Relaxed structures: Ba5AgZn4

In Ba5AgZn4, every Ag atom was replaced by Li, Cu or Au. Each began in the structure of Ba5AgZn4, and the atoms and the lattice relaxed within its symmetry.

Ba5AgZn4 (P4/mmm), relaxed in r2SCAN (our DFT code):
{"group": "P4/mmm", "cell": {"a": 4.053, "c": 20.663}, "sites": [["Ag", "1d", 0.5, 0.5, 0.5], ["Ba", "1a", 0, 0, 0], ["Ba", "2g", 0, 0, 0.1995], ["Ba", "2g", 0, 0, 0.3991], ["Zn", "2h", 0.5, 0.5, 0.1004], ["Zn", "2h", 0.5, 0.5, 0.2995]]}

Ba5AgZn4 (P4/mmm), relaxed in PBEsol (our DFT code):
{"group": "P4/mmm", "cell": {"a": 3.969, "c": 20.164}, "sites": [["Ag", "1d", 0.5, 0.5, 0.5], ["Ba", "1a", 0, 0, 0], ["Ba", "2g", 0, 0, 0.1994], ["Ba", "2g", 0, 0, 0.3996], ["Zn", "2h", 0.5, 0.5, 0.1001], ["Zn", "2h", 0.5, 0.5, 0.2991]]}

Ba5AgZn4 (P4/mmm), relaxed in GAM (VASP):
{"group": "P4/mmm", "cell": {"a": 4.218, "c": 21.286}, "sites": [["Ag", "1d", 0.5, 0.5, 0.5], ["Ba", "1a", 0, 0, 0], ["Ba", "2g", 0, 0, 0.1981], ["Ba", "2g", 0, 0, 0.3972], ["Zn", "2h", 0.5, 0.5, 0.099], ["Zn", "2h", 0.5, 0.5, 0.2976]]}

Ba5AgZn4 (P4/mmm), relaxed in LDA (GPAW):
{"group": "P4/mmm", "cell": {"a": 3.921, "c": 19.818}, "sites": [["Ag", "1d", 0.5, 0.5, 0.5], ["Ba", "1a", 0, 0, 0], ["Ba", "2g", 0, 0, 0.1997], ["Ba", "2g", 0, 0, 0.3997], ["Zn", "2h", 0.5, 0.5, 0.1001], ["Zn", "2h", 0.5, 0.5, 0.2992]]}

Ba5AgZn4 (P4/mmm), relaxed in r2SCAN+SOC (our DFT code):
{"group": "P4/mmm", "cell": {"a": 4.054, "c": 20.64}, "sites": [["Ag", "1d", 0.5, 0.5, 0.5], ["Ba", "1a", 0, 0, 0], ["Ba", "2g", 0, 0, 0.1996], ["Ba", "2g", 0, 0, 0.3992], ["Zn", "2h", 0.5, 0.5, 0.1004], ["Zn", "2h", 0.5, 0.5, 0.2995]]}

Ba5AgZn4 (P4/mmm), relaxed in HSE06 (our DFT code):
{"group": "P4/mmm", "cell": {"a": 4.097, "c": 21.004}, "sites": [["Ag", "1d", 0.5, 0.5, 0.5], ["Ba", "1a", 0, 0, 0], ["Ba", "2g", 0, 0, 0.1993], ["Ba", "2g", 0, 0, 0.3988], ["Zn", "2h", 0.5, 0.5, 0.1005], ["Zn", "2h", 0.5, 0.5, 0.2994]]}

Ba5AgZn4 (P4/mmm), relaxed in WC (SIESTA):
{"group": "P4/mmm", "cell": {"a": 3.895, "c": 19.819}, "sites": [["Ag", "1d", 0.5, 0.5, 0.5], ["Ba", "1a", 0, 0, 0], ["Ba", "2g", 0, 0, 0.1972], ["Ba", "2g", 0, 0, 0.3983], ["Zn", "2h", 0.5, 0.5, 0.0988], ["Zn", "2h", 0.5, 0.5, 0.2955]]}

Ba5LiZn4 (P4/mmm), relaxed in PBEsol (our DFT code):
{"group": "P4/mmm", "cell": {"a": 4.007, "c": 20.742}, "sites": [["Ba", "1a", 0, 0, 0], ["Ba", "2g", 0, 0, 0.1926], ["Ba", "2g", 0, 0, 0.3803], ["Li", "1d", 0.5, 0.5, 0.5], ["Zn", "2h", 0.5, 0.5, 0.0956], ["Zn", "2h", 0.5, 0.5, 0.2903]]}

Ba5LiZn4 (P4/mmm), relaxed in GAM (VASP):
{"group": "P4/mmm", "cell": {"a": 4.246, "c": 21.483}, "sites": [["Ba", "1a", 0, 0, 0], ["Ba", "2g", 0, 0, 0.1953], ["Ba", "2g", 0, 0, 0.3904], ["Li", "1d", 0.5, 0.5, 0.5], ["Zn", "2h", 0.5, 0.5, 0.0972], ["Zn", "2h", 0.5, 0.5, 0.2935]]}

Ba5LiZn4 (P4/mmm), relaxed in WC (SIESTA):
{"group": "P4/mmm", "cell": {"a": 3.928, "c": 20.231}, "sites": [["Ba", "1a", 0, 0, 0], ["Ba", "2g", 0, 0, 0.1915], ["Ba", "2g", 0, 0, 0.3815], ["Li", "1d", 0.5, 0.5, 0.5], ["Zn", "2h", 0.5, 0.5, 0.0954], ["Zn", "2h", 0.5, 0.5, 0.2869]]}

Ba5CuZn4 (P4/mmm), relaxed in PBEsol (our DFT code):
{"group": "P4/mmm", "cell": {"a": 3.933, "c": 20.017}, "sites": [["Ba", "1a", 0, 0, 0], ["Ba", "2g", 0, 0, 0.2022], ["Ba", "2g", 0, 0, 0.4056], ["Cu", "1d", 0.5, 0.5, 0.5], ["Zn", "2h", 0.5, 0.5, 0.1015], ["Zn", "2h", 0.5, 0.5, 0.3032]]}

Ba5CuZn4 (P4/mmm), relaxed in GAM (VASP):
{"group": "P4/mmm", "cell": {"a": 4.179, "c": 21.127}, "sites": [["Ba", "1a", 0, 0, 0], ["Ba", "2g", 0, 0, 0.201], ["Ba", "2g", 0, 0, 0.4032], ["Cu", "1d", 0.5, 0.5, 0.5], ["Zn", "2h", 0.5, 0.5, 0.1008], ["Zn", "2h", 0.5, 0.5, 0.3019]]}

Ba5CuZn4 (P4/mmm), relaxed in WC (SIESTA):
{"group": "P4/mmm", "cell": {"a": 3.853, "c": 19.781}, "sites": [["Ba", "1a", 0, 0, 0], ["Ba", "2g", 0, 0, 0.201], ["Ba", "2g", 0, 0, 0.405], ["Cu", "1d", 0.5, 0.5, 0.5], ["Zn", "2h", 0.5, 0.5, 0.1011], ["Zn", "2h", 0.5, 0.5, 0.3014]]}

Ba5AuZn4 (P4/mmm), relaxed in PBEsol (our DFT code):
{"group": "P4/mmm", "cell": {"a": 3.951, "c": 20.06}, "sites": [["Au", "1d", 0.5, 0.5, 0.5], ["Ba", "1a", 0, 0, 0], ["Ba", "2g", 0, 0, 0.2009], ["Ba", "2g", 0, 0, 0.4042], ["Zn", "2h", 0.5, 0.5, 0.101], ["Zn", "2h", 0.5, 0.5, 0.3003]]}

Ba5AuZn4 (P4/mmm), relaxed in GAM (VASP):
{"group": "P4/mmm", "cell": {"a": 4.192, "c": 21.191}, "sites": [["Au", "1d", 0.5, 0.5, 0.5], ["Ba", "1a", 0, 0, 0], ["Ba", "2g", 0, 0, 0.1997], ["Ba", "2g", 0, 0, 0.4017], ["Zn", "2h", 0.5, 0.5, 0.1002], ["Zn", "2h", 0.5, 0.5, 0.2995]]}

Ba5AuZn4 (P4/mmm), relaxed in LDA (GPAW):
{"group": "P4/mmm", "cell": {"a": 3.909, "c": 19.748}, "sites": [["Au", "1d", 0.5, 0.5, 0.5], ["Ba", "1a", 0, 0, 0], ["Ba", "2g", 0, 0, 0.2008], ["Ba", "2g", 0, 0, 0.4036], ["Zn", "2h", 0.5, 0.5, 0.1009], ["Zn", "2h", 0.5, 0.5, 0.2999]]}

Ba5AuZn4 (P4/mmm), relaxed in r2SCAN+SOC (our DFT code):
{"group": "P4/mmm", "cell": {"a": 4.032, "c": 20.504}, "sites": [["Au", "1d", 0.5, 0.5, 0.5], ["Ba", "1a", 0, 0, 0], ["Ba", "2g", 0, 0, 0.2014], ["Ba", "2g", 0, 0, 0.4048], ["Zn", "2h", 0.5, 0.5, 0.1017], ["Zn", "2h", 0.5, 0.5, 0.3008]]}

Ba5AuZn4 (P4/mmm), relaxed in HSE06 (our DFT code):
{"group": "P4/mmm", "cell": {"a": 4.072, "c": 20.842}, "sites": [["Au", "1d", 0.5, 0.5, 0.5], ["Ba", "1a", 0, 0, 0], ["Ba", "2g", 0, 0, 0.2012], ["Ba", "2g", 0, 0, 0.4046], ["Zn", "2h", 0.5, 0.5, 0.102], ["Zn", "2h", 0.5, 0.5, 0.3011]]}

Ba5AuZn4 (P4/mmm), relaxed in WC (SIESTA):
{"group": "P4/mmm", "cell": {"a": 3.885, "c": 19.732}, "sites": [["Au", "1d", 0.5, 0.5, 0.5], ["Ba", "1a", 0, 0, 0], ["Ba", "2g", 0, 0, 0.199], ["Ba", "2g", 0, 0, 0.4024], ["Zn", "2h", 0.5, 0.5, 0.1002], ["Zn", "2h", 0.5, 0.5, 0.2977]]}
